Relaxed structures: CuBC4N4

Biaxial strain was applied to CuBC4N4 in the (110) plane. Positive strain is tensile. The atoms and the rest of the lattice relaxed, so that the only stress is the imposed one.

CuBC4N4 (P-43m), relaxed in TM (VASP):
{"group": "P-43m", "cell": {"a": 5.403}, "sites": [["B", "1b", 0.5, 0.5, 0.5], ["C", "4e", 0.331, 0.331, 0.331], ["Cu", "1a", 0, 0, 0], ["N", "4e", 0.2068, 0.2068, 0.2068]]}

CuBC4N4 (P-43m), -2% biaxial strain in the (110) plane, relaxed in HSE06 (VASP):
{"group": "Cmm2", "cell": {"a": 7.541, "b": 7.905, "c": 5.332}, "sites": [["B", "2b", 0, 0.5, 0.4898], ["C", "4d", 0.1693, 0.5, 0.6639], ["C", "4e", 0, 0.334, 0.3245], ["Cu", "2a", 0, 0, 0.0152], ["N", "4d", 0.2098, 0, 0.7955], ["N", "4e", 0, 0.2091, 0.2136]]}

CuBC4N4 (P-43m), -2% biaxial strain in the (110) plane, relaxed in PBEsol (Quantum ESPRESSO):
{"group": "Cmm2", "cell": {"a": 7.442, "b": 7.819, "c": 5.262}, "sites": [["B", "2b", 0, 0.5, 0.4884], ["C", "4d", 0.1708, 0.5, 0.6648], ["C", "4e", 0, 0.3324, 0.3224], ["Cu", "2a", 0, 0, 0.0149], ["N", "4d", 0.2058, 0, 0.8004], ["N", "4e", 0, 0.2039, 0.2108]]}

CuBC4N4 (P-43m), -2% biaxial strain in the (110) plane, relaxed in r2SCAN (VASP):
{"group": "Cmm2", "cell": {"a": 7.466, "b": 7.846, "c": 5.279}, "sites": [["B", "2b", 0, 0.5, 0.4884], ["C", "4d", 0.1708, 0.5, 0.6646], ["C", "4e", 0, 0.3326, 0.3223], ["Cu", "2a", 0, 0, 0.0153], ["N", "4d", 0.2071, 0, 0.7993], ["N", "4e", 0, 0.2052, 0.212]]}

CuBC4N4 (P-43m), -2% biaxial strain in the (110) plane, relaxed in TM (VASP):
{"group": "Cmm2", "cell": {"a": 7.488, "b": 7.873, "c": 5.295}, "sites": [["B", "2b", 0, 0.5, 0.4883], ["C", "4d", 0.1703, 0.5, 0.664], ["C", "4e", 0, 0.3333, 0.3226], ["Cu", "2a", 0, 0, 0.0155], ["N", "4d", 0.2075, 0, 0.7991], ["N", "4e", 0, 0.2057, 0.2124]]}

CuBC4N4 (P-43m), -1% biaxial strain in the (110) plane, relaxed in HSE06 (VASP):
{"group": "Cmm2", "cell": {"a": 7.618, "b": 7.802, "c": 5.387}, "sites": [["B", "2b", 0, 0.5, 0.495], ["C", "4d", 0.1687, 0.5, 0.666], ["C", "4e", 0, 0.333, 0.3283], ["Cu", "2a", 0, 0, 0.0076], ["N", "4d", 0.2097, 0, 0.7928], ["N", "4e", 0, 0.2094, 0.2116]]}

CuBC4N4 (P-43m), -1% biaxial strain in the (110) plane, relaxed in PBEsol (Quantum ESPRESSO):
{"group": "Cmm2", "cell": {"a": 7.518, "b": 7.708, "c": 5.316}, "sites": [["B", "2b", 0, 0.5, 0.4943], ["C", "4d", 0.1703, 0.5, 0.6673], ["C", "4e", 0, 0.3314, 0.3264], ["Cu", "2a", 0, 0, 0.0073], ["N", "4d", 0.2054, 0, 0.7975], ["N", "4e", 0, 0.2044, 0.208]]}

CuBC4N4 (P-43m), -1% biaxial strain in the (110) plane, relaxed in r2SCAN (VASP):
{"group": "Cmm2", "cell": {"a": 7.542, "b": 7.736, "c": 5.333}, "sites": [["B", "2b", 0, 0.5, 0.4943], ["C", "4d", 0.1702, 0.5, 0.6671], ["C", "4e", 0, 0.3316, 0.3264], ["Cu", "2a", 0, 0, 0.0078], ["N", "4d", 0.2066, 0, 0.7963], ["N", "4e", 0, 0.2058, 0.2091]]}

CuBC4N4 (P-43m), -1% biaxial strain in the (110) plane, relaxed in TM (VASP):
{"group": "Cmm2", "cell": {"a": 7.564, "b": 7.76, "c": 5.349}, "sites": [["B", "2b", 0, 0.5, 0.4942], ["C", "4d", 0.1697, 0.5, 0.6665], ["C", "4e", 0, 0.3322, 0.3268], ["Cu", "2a", 0, 0, 0.0082], ["N", "4d", 0.207, 0, 0.796], ["N", "4e", 0, 0.2062, 0.2096]]}

CuBC4N4 (P-43m), +1% biaxial strain in the (110) plane, relaxed in HSE06 (VASP):
{"group": "Cmm2", "cell": {"a": 7.588, "b": 7.772, "c": 5.495}, "sites": [["B", "2b", 0, 0.5, 0.4953], ["C", "4d", 0.1692, 0.5, 0.6646], ["C", "4e", 0, 0.3326, 0.3301], ["Cu", "2a", 0, 0, 0.0071], ["N", "4d", 0.2103, 0, 0.7919], ["N", "4e", 0, 0.21, 0.2122]]}

CuBC4N4 (P-43m), +1% biaxial strain in the (110) plane, relaxed in PBEsol (Quantum ESPRESSO):
{"group": "Cmm2", "cell": {"a": 7.476, "b": 7.67, "c": 5.423}, "sites": [["B", "2b", 0, 0.5, 0.4945], ["C", "4d", 0.1709, 0.5, 0.6661], ["C", "4e", 0, 0.3308, 0.328], ["Cu", "2a", 0, 0, 0.0071], ["N", "4d", 0.206, 0, 0.7974], ["N", "4e", 0, 0.205, 0.2077]]}

CuBC4N4 (P-43m), +1% biaxial strain in the (110) plane, relaxed in r2SCAN (VASP):
{"group": "Cmm2", "cell": {"a": 7.498, "b": 7.694, "c": 5.441}, "sites": [["B", "2b", 0, 0.5, 0.4945], ["C", "4d", 0.1708, 0.5, 0.6657], ["C", "4e", 0, 0.331, 0.3282], ["Cu", "2a", 0, 0, 0.0072], ["N", "4d", 0.2071, 0, 0.796], ["N", "4e", 0, 0.2062, 0.2093]]}

CuBC4N4 (P-43m), +1% biaxial strain in the (110) plane, relaxed in TM (VASP):
{"group": "Cmm2", "cell": {"a": 7.496, "b": 7.717, "c": 5.457}, "sites": [["B", "2b", 0, 0.5, 0.4939], ["C", "4d", 0.1707, 0.5, 0.6646], ["C", "4e", 0, 0.3318, 0.3281], ["Cu", "2a", 0, 0, 0.0105], ["N", "4d", 0.2072, 0, 0.7959], ["N", "4e", 0, 0.2068, 0.2093]]}

CuBC4N4 (P-43m), +2% biaxial strain in the (110) plane, relaxed in HSE06 (VASP):
{"group": "Cmm2", "cell": {"a": 7.48, "b": 7.849, "c": 5.55}, "sites": [["B", "2b", 0, 0.5, 0.4908], ["C", "4d", 0.1704, 0.5, 0.6614], ["C", "4e", 0, 0.3332, 0.3284], ["Cu", "2a", 0, 0, 0.0138], ["N", "4d", 0.2108, 0, 0.7933], ["N", "4e", 0, 0.2103, 0.2146]]}

CuBC4N4 (P-43m), +2% biaxial strain in the (110) plane, relaxed in PBEsol (Quantum ESPRESSO):
{"group": "Cmm2", "cell": {"a": 7.351, "b": 7.746, "c": 5.477}, "sites": [["B", "2b", 0, 0.5, 0.4893], ["C", "4d", 0.1722, 0.5, 0.6626], ["C", "4e", 0, 0.3313, 0.3258], ["Cu", "2a", 0, 0, 0.0139], ["N", "4d", 0.2069, 0, 0.7999], ["N", "4e", 0, 0.2049, 0.2102]]}

CuBC4N4 (P-43m), +2% biaxial strain in the (110) plane, relaxed in r2SCAN (VASP):
{"group": "Cmm2", "cell": {"a": 7.371, "b": 7.77, "c": 5.495}, "sites": [["B", "2b", 0, 0.5, 0.4892], ["C", "4d", 0.1723, 0.5, 0.6621], ["C", "4e", 0, 0.3316, 0.3258], ["Cu", "2a", 0, 0, 0.0148], ["N", "4d", 0.208, 0, 0.7985], ["N", "4e", 0, 0.2063, 0.2116]]}

CuBC4N4 (P-43m), +2% biaxial strain in the (110) plane, relaxed in TM (VASP):
{"group": "Cmm2", "cell": {"a": 7.378, "b": 7.793, "c": 5.511}, "sites": [["B", "2b", 0, 0.5, 0.4888], ["C", "4d", 0.172, 0.5, 0.6612], ["C", "4e", 0, 0.3322, 0.3261], ["Cu", "2a", 0, 0, 0.0155], ["N", "4d", 0.2083, 0, 0.7984], ["N", "4e", 0, 0.2066, 0.2122]]}

CuBC4N4 (P-43m), +2% biaxial strain in the (110) plane, other dimensions held, relaxed in HSE06 (VASP):
{"group": "Cmm2", "cell": {"a": 7.695, "b": 7.849, "c": 5.55}, "sites": [["B", "2b", 0, 0.5, 0.4963], ["C", "4d", 0.1682, 0.5, 0.6646], ["C", "4e", 0, 0.3332, 0.3313], ["Cu", "2a", 0, 0, 0.0056], ["N", "4d", 0.2119, 0, 0.7895], ["N", "4e", 0, 0.212, 0.2137]]}

CuBC4N4 (P-43m), +2% biaxial strain in the (110) plane, other dimensions held, relaxed in PBEsol (Quantum ESPRESSO):
{"group": "Cmm2", "cell": {"a": 7.594, "b": 7.746, "c": 5.477}, "sites": [["B", "2b", 0, 0.5, 0.496], ["C", "4d", 0.1703, 0.5, 0.6666], ["C", "4e", 0, 0.331, 0.329], ["Cu", "2a", 0, 0, 0.0057], ["N", "4d", 0.207, 0, 0.7949], ["N", "4e", 0, 0.2066, 0.2086]]}

CuBC4N4 (P-43m), +2% biaxial strain in the (110) plane, other dimensions held, relaxed in r2SCAN (VASP):
{"group": "Cmm2", "cell": {"a": 7.618, "b": 7.77, "c": 5.495}, "sites": [["B", "2b", 0, 0.5, 0.496], ["C", "4d", 0.17, 0.5, 0.6663], ["C", "4e", 0, 0.3313, 0.3293], ["Cu", "2a", 0, 0, 0.0055], ["N", "4d", 0.2085, 0, 0.7936], ["N", "4e", 0, 0.2081, 0.2101]]}

CuBC4N4 (P-43m), +2% biaxial strain in the (110) plane, other dimensions held, relaxed in TM (VASP):
{"group": "Cmm2", "cell": {"a": 7.641, "b": 7.793, "c": 5.511}, "sites": [["B", "2b", 0, 0.5, 0.496], ["C", "4d", 0.1696, 0.5, 0.6656], ["C", "4e", 0, 0.3319, 0.3297], ["Cu", "2a", 0, 0, 0.0068], ["N", "4d", 0.2087, 0, 0.7929], ["N", "4e", 0, 0.2085, 0.2104]]}
